Computed properties of ZrPd2Al (P63/mmc)

ZrPd2Al was modelled from HfPd2Al (P63/mmc) by replacing Hf by Zr.

r2SCAN: meta-GGA DFT (VASP), gave the structure
HSE06: hybrid DFT (VASP), at the r2SCAN geometry
PET-OMAD-S: machine-learned potential, relaxed for itself

Computing times, on virtual CPUs of a shared AMD EPYC server
Method | k-points | One run
r2SCAN (VASP) | 10×10×4 | not given
MS-B86bl (VASP) | 10×10×4 | not given
HSE06 (VASP) | 8×8×4 | not given
PET-OMAD-S | n/a | under 1 s on 1 CPU
PBEsol+DMFT (w2dynamics) | 12×12×6 | 8.6 min on 8 CPUs
One run is the wall time to compute the 8-atom cell from scratch, at fixed geometry with those k-points, plus any analysis of its bands, orbitals and charges, which differs between methods. HSE06 (VASP) takes its exact exchange from every second k-point along each axis. DMFT's k-points and times are for primitive cells, which can have fewer atoms, and one run covers its bands and all the iterations of its loop.

HSE06 tends to make a metal's bands too wide and its moments too large, so a GGA is often nearer to measurement. The density of states is a broadened average over interpolated bands, and can be 20% or more from the value at the Fermi level itself.

The crystal is hexagonal (P63/mmc). Its primitive cell in POSCAR format:
ZrPd2Al
1.0
4.2845 0 0
-2.1423 3.7105 0
0 0 8.6005
Al Pd Zr
2 4 2
Direct
0 0 0
0 0 0.5
0.3333 0.6667 0.5855
0.6667 0.3333 0.4145
0.6667 0.3333 0.0855
0.3333 0.6667 0.9145
0.3333 0.6667 0.25
0.6667 0.3333 0.75

Property | r2SCAN | HSE06 | PET-OMAD-S
Formation energy (eV/atom) | −0.869 | n/a | −0.853
Volume per atom (Å³) | 17.09 | n/a | 16.74
Bulk modulus (GPa) | n/a | n/a | 145
Density of states at E_F (states/eV per atom) | 0.61 | 0.46 | n/a

It has no band gap in r2SCAN, and the states at the Fermi level are mainly Zr d, Pd p and Pd d. It has none in HSE06 either. Dynamical mean-field theory (PBEsol+DMFT in w2dynamics; U = 5.1 eV and J = 0.7 eV on Pd d) describes the paramagnet at 600 K. Such results depend on U and J. The paramagnet is a Fermi liquid. It has a mass enhancement of 1.0 and no large unscreened d moment.

A sample of this composition has been made, with a cell that fits Fm-3m (Klimczuk et al., 2012).

At 0 K, PET-OMAD-S finds no imaginary vibration in a supercell of 32 atoms.